Relaxed structures: Nb4Rh

One point defect at a time was put into Nb4Rh: Nb vacancy (next to 5 Nb and 3 Rh); Rh vacancy; C interstitial. The perfect cell has 35 atoms. Its lattice was held, and the atoms relaxed.

Nb4Rh (R-3m), relaxed in PBEsol:
{"group": "R-3m", "cell": {"a": 4.57, "c": 13.8}, "sites": [["Nb", "6c", 0, 0, 0.1983], ["Nb", "6c", 0, 0, 0.3996], ["Rh", "3a", 0, 0, 0]]}

A neutral Nb vacancy (next to 5 Nb and 3 Rh) in Nb4Rh (R-3m), 35-atom cell, relaxed in r2SCAN:
{"group": "R3", "cell": {"a": 12.186, "c": 13.918}, "sites": [["Nb", "3a", 0, 0, 0.2067], ["Nb", "3a", 0, 0, 0.6066], ["Nb", "3a", 0, 0, 0.805], ["Nb", "9b", 0.0446, 0.82, 0.4658], ["Nb", "9b", 0.0488, 0.8098, 0.8636], ["Nb", "9b", 0.0489, 0.8076, 0.2653], ["Nb", "9b", 0.05, 0.8103, 0.0668], ["Nb", "9b", 0.1426, 0.4255, 0.6008], ["Nb", "9b", 0.1432, 0.4254, 0.4013], ["Nb", "9b", 0.145, 0.4301, 0.803], ["Nb", "9b", 0.1451, 0.4314, 0.1966], ["Rh", "3a", 0, 0, 0.0014], ["Rh", "9b", 0.0477, 0.8093, 0.6662], ["Rh", "9b", 0.138, 0.4241, 0.9974]]}

A neutral Nb vacancy (next to 5 Nb and 3 Rh) in Nb4Rh (R-3m), 35-atom cell, relaxed in PBEsol:
{"group": "R3", "cell": {"a": 12.091, "c": 13.8}, "sites": [["Nb", "3a", 0, 0, 0.2069], ["Nb", "3a", 0, 0, 0.6065], ["Nb", "3a", 0, 0, 0.8043], ["Nb", "9b", 0.0449, 0.8198, 0.4656], ["Nb", "9b", 0.0484, 0.8094, 0.8639], ["Nb", "9b", 0.049, 0.8079, 0.2656], ["Nb", "9b", 0.0497, 0.8101, 0.0665], ["Nb", "9b", 0.1424, 0.4257, 0.6009], ["Nb", "9b", 0.1431, 0.4259, 0.4009], ["Nb", "9b", 0.1449, 0.4311, 0.1972], ["Nb", "9b", 0.145, 0.4302, 0.8026], ["Rh", "3a", 0, 0, 0.0018], ["Rh", "9b", 0.0477, 0.8093, 0.666], ["Rh", "9b", 0.1391, 0.4251, 0.9977]]}

A neutral Rh vacancy in Nb4Rh (R-3m), 35-atom cell, relaxed in r2SCAN:
{"group": "R-3", "cell": {"a": 12.186, "c": 13.918}, "sites": [["Nb", "6c", 0, 0, 0.1918], ["Nb", "6c", 0, 0, 0.3991], ["Nb", "18f", 0.0465, 0.809, 0.4684], ["Nb", "18f", 0.0473, 0.8101, 0.2671], ["Nb", "18f", 0.0476, 0.8148, 0.065], ["Nb", "18f", 0.0477, 0.8063, 0.8623], ["Rh", "18f", 0.0474, 0.809, 0.6658]]}

A neutral Rh vacancy in Nb4Rh (R-3m), 35-atom cell, relaxed in PBEsol:
{"group": "R-3", "cell": {"a": 12.091, "c": 13.8}, "sites": [["Nb", "6c", 0, 0, 0.1919], ["Nb", "6c", 0, 0, 0.3985], ["Nb", "18f", 0.0462, 0.8088, 0.4679], ["Nb", "18f", 0.0473, 0.81, 0.2672], ["Nb", "18f", 0.0477, 0.8064, 0.8628], ["Nb", "18f", 0.0477, 0.8146, 0.0649], ["Rh", "18f", 0.0475, 0.8088, 0.6658]]}

A neutral C interstitial in Nb4Rh (R-3m), 35-atom cell, relaxed in r2SCAN:
36
Lattice="-6.9088 1.3296 4.6392 2.3029 -6.6479 4.6392 4.6058 5.3184 4.6392" pbc="T T T"
Nb 0.085 -0.01 2.769
Nb -2.282 -1.35 3.729
Nb 2.292 -1.319 3.673
Nb 0.075 2.677 3.705
Rh 0.03 -2.637 4.614
Rh 2.311 1.359 4.632
Rh -2.316 1.35 4.706
Nb 2.359 -3.948 5.524
Nb -0.018 0.042 5.548
Nb -4.588 -0.004 5.551
Nb 2.286 4.086 5.594
Nb 2.298 -1.294 6.449
Nb -2.33 -1.318 6.496
Nb 4.606 2.649 6.506
Nb -4.588 2.674 6.505
Nb -0.024 2.696 6.515
Nb 0.235 -5.186 6.767
Nb -0.036 -2.587 7.328
Nb -4.601 -2.664 7.359
Nb 4.601 -2.627 7.389
Nb 2.29 1.349 7.367
Nb -2.324 1.359 7.407
Nb 0.039 5.355 7.357
Nb -2.305 -3.974 8.336
Nb -0.04 0.05 8.3
Nb 4.587 0.009 8.4
Nb -2.342 4.022 8.369
Rh 2.041 -1.447 9.071
Rh -2.301 -1.311 9.249
Rh -4.564 -5.299 9.268
Rh -0.018 2.674 9.257
Nb -0.047 -2.658 10.21
C 3.435 -0.664 10.174
Nb -2.308 1.346 10.17
Nb 2.338 1.267 10.202
Nb -0.032 0.009 11.139

A neutral C interstitial in Nb4Rh (R-3m), 35-atom cell, relaxed in PBEsol:
36
Lattice="-6.8549 1.3192 4.5999 2.285 -6.5961 4.5999 4.5699 5.2769 4.5999" pbc="T T T"
Nb 0.085 -0.014 2.748
Nb 2.277 -1.311 3.644
Nb -2.263 -1.336 3.698
Nb 0.075 2.65 3.678
Rh 0.03 -2.618 4.576
Rh 2.295 1.346 4.592
Rh -2.303 1.337 4.674
Nb 2.339 -3.918 5.473
Nb -4.555 -0.005 5.502
Nb -0.018 0.039 5.497
Nb 2.266 4.053 5.54
Nb -2.312 -1.307 6.437
Nb 2.282 -1.284 6.387
Nb 4.571 2.628 6.446
Nb -4.553 2.652 6.445
Nb -0.024 2.674 6.454
Nb 0.237 -5.141 6.708
Nb -4.563 -2.645 7.303
Nb -0.035 -2.563 7.275
Nb 4.564 -2.608 7.328
Nb -2.306 1.348 7.349
Nb 2.271 1.341 7.307
Nb 0.039 5.316 7.298
Nb -0.043 0.054 8.232
Nb -2.284 -3.941 8.268
Nb 4.55 0.008 8.333
Nb -2.321 3.992 8.3
Rh 2.022 -1.433 8.989
Rh -4.531 -5.255 9.189
Rh -2.282 -1.3 9.171
Rh -0.013 2.655 9.178
Nb -0.047 -2.638 10.125
C 3.404 -0.662 10.091
Nb -2.287 1.337 10.083
Nb 2.319 1.259 10.11
Nb -0.033 0.01 11.04
